Relaxed structures: SmSF

In SmSF, every S atom was replaced by O, Se or Te. Each began in the structure of SmSF, and the atoms and the lattice relaxed within its symmetry.

SmOF (P4/nmm), spin-polarized, relaxed in PBEsol (VASP):
{"group": "P4/nmm", "origin": 2, "cell": {"a": 3.465, "c": 6.167}, "sites": [["F", "2a", 0.25, 0.75, 0], ["O", "2c", 0.25, 0.25, 0.36], ["Sm", "2c", 0.25, 0.25, 0.7307]]}

SmSeF (P4/nmm), held on the lattice of SmSF, spin-polarized, relaxed in PBEsol (VASP):
{"group": "P4/nmm", "origin": 2, "cell": {"a": 3.853, "c": 6.833}, "sites": [["F", "2a", 0.25, 0.75, 0], ["Se", "2c", 0.25, 0.25, 0.3631], ["Sm", "2c", 0.25, 0.25, 0.7869]]}
